Computed properties of Ca3Lu3As2PS3 (Cm)

This crystal was built from CaYAsS (R3m) by replacing 33.3% of the As by P in an ordered pattern, then replacing Y by Lu.

Method
The geometry is from HSE06 (our DFT code, 420 eV cutoff) under symmetry constraints. Values from r2SCAN (our DFT code) and the machine-learned potential PET-MAD-S 1.6 follow a separate relaxation.

Computing times, on virtual CPUs of a shared AMD EPYC server
Method | k-points | One run
HSE06 (our DFT code) | 4×4×4 | 1.7 min on 4 CPUs
r2SCAN (our DFT code) | 4×4×4 | 2 min on 1 CPU
r2SCAN+D3(BJ) (our DFT code) | 4×4×4 | 57 s on 1 CPU
TM (VASP) | 4×4×4 | not given
ωB97X (VASP) | 2×2×2 | not given
PET-MAD-S 1.6 | n/a | under 1 s on 1 CPU
One run is the wall time to compute the 12-atom cell from scratch, at fixed geometry with those k-points, plus any analysis of its bands, orbitals and charges, which differs between methods.

The formation energy's elemental references include orthorhombic P and the S8 molecule.

Structure
The crystal is monoclinic, Cm (No. 8), with a = 6.962 Å, b = 12.057 Å, c = 7.022 Å, β = 109.3°. Its sites are S 4b (0.245, 0.3333, 0.736), 2a (0.245, 0, 0.736); Ca 2a (0.997, 0, 0.004), 4b (0.003, 0.3355, 0.003); P 2a (0.756, 0, 0.269); As 4b (0.255, 0.1668, 0.264); Lu 4b (0.495, 0.3358, 0.492), 2a (0.502, 0, 0.491).

Properties
Property | HSE06 | r2SCAN | PET-MAD-S 1.6
Band gap (eV) | 1.04 | 0.69 | n/a
Formation energy (eV/atom) | −1.930 | −2.022 | −2.031
Volume per atom (Å³) | 23.18 | 22.98 | 22.87
Bulk modulus (GPa) | n/a | n/a | 68
Harmonic-mean hole mass (m_e) | 0.35 | 0.37 | n/a

In HSE06 the gap is indirect. ωB97X typically makes a semiconductor's gap 4.2 eV too wide. The hybrid ωB97X in the program VASP disagrees on the band gap, giving 5.26 eV. PBEsol in our DFT code disagrees on the band gap, giving 0.12 eV.

Stability
At 0 K, PET-MAD-S 1.6 finds no imaginary vibration in a supercell of 48 atoms.